Cd4SnGeO8 (C2/m)

The starting structure is that of Zn2SnO4 (Imma), with Zn replaced by Cd and half of the Sn replaced by Ge in one ordered arrangement.

Method
The geometry is from HSE06 (our DFT code, 420 eV cutoff) under symmetry constraints. Values from r2SCAN (our DFT code), the machine-learned potential MACE-MPA-0 and r2SCAN+D3(BJ) (our DFT code) follow a separate relaxation.

Computing times, on virtual CPUs of a shared Intel Xeon server
Method | k-points | One run
HSE06 (our DFT code) | 3×3×3 | 1.7 min on 1 CPU
r2SCAN (our DFT code) | 5×5×5 | 2.1 min on 1 CPU
r2SCAN+D3(BJ) (our DFT code) | 5×5×5 | 73 s on 1 CPU
TASK (GPAW) | 5×5×5 | not given
HSE12 (our DFT code) | 3×3×3 | 1.8 min on 1 CPU
MACE-MPA-0 | n/a | under 1 s on 1 CPU
One run is the wall time to compute the 14-atom cell from scratch, at fixed geometry with those k-points, plus any analysis of its bands, orbitals and charges, which differs between methods. Semilocal runs correct the energies, forces and stresses of HSE06 (our DFT code) and HSE12 (our DFT code) for a coarse k-mesh, and a single run's time leaves them out.

The HSE06 k-mesh is coarse, which can put its gap about 0.05 eV off.

Properties
Property | HSE06 | r2SCAN | MACE-MPA-0 | r2SCAN+D3(BJ)
Band gap (eV) | 1.83 | 0.79 | n/a | 0.82
Formation energy (eV/atom) | −1.326 | −1.485 | −1.449 | −1.514
Volume per atom (Å³) | 13.31 | 13.33 | 13.90 | 13.20
Bulk modulus (GPa) | n/a | n/a | 121 | n/a
Harmonic-mean electron mass (m_e) | n/a | 0.201 | n/a | 0.204
Shear modulus (GPa) | n/a | n/a | 41 | n/a

In HSE06 the gap is indirect. Local-orbital LDA in the program GPAW disagrees on the band gap, giving 0.12 eV. PBEsol in our DFT code disagrees on the band gap, giving 0.23 eV.

Stability
At 0 K, HSE06 finds no imaginary vibration at the zone centre.

Structure
data_Cd4SnGeO8
_symmetry_space_group_name_H-M 'C2/m'
_symmetry_Int_Tables_number 12
_cell_length_a 11.236
_cell_length_b 6.361
_cell_length_c 6.267
_cell_angle_alpha 90
_cell_angle_beta 123.67
_cell_angle_gamma 90
loop_
_atom_site_label
_atom_site_fract_x
_atom_site_fract_y
_atom_site_fract_z
O1 0.7148 0 0.2042
O2 0.3014 0 0.2968
O3 0.0005 0.2894 0.2628
Ge1 0 0.5 0.5
Cd1 0.1385 0 0.3887
Cd2 0.25 0.25 0
Sn1 0 0.5 0

Sn has 6 O at 2.01 to 2.12 Å; Ge has 6 O at 1.86 to 2.00 Å.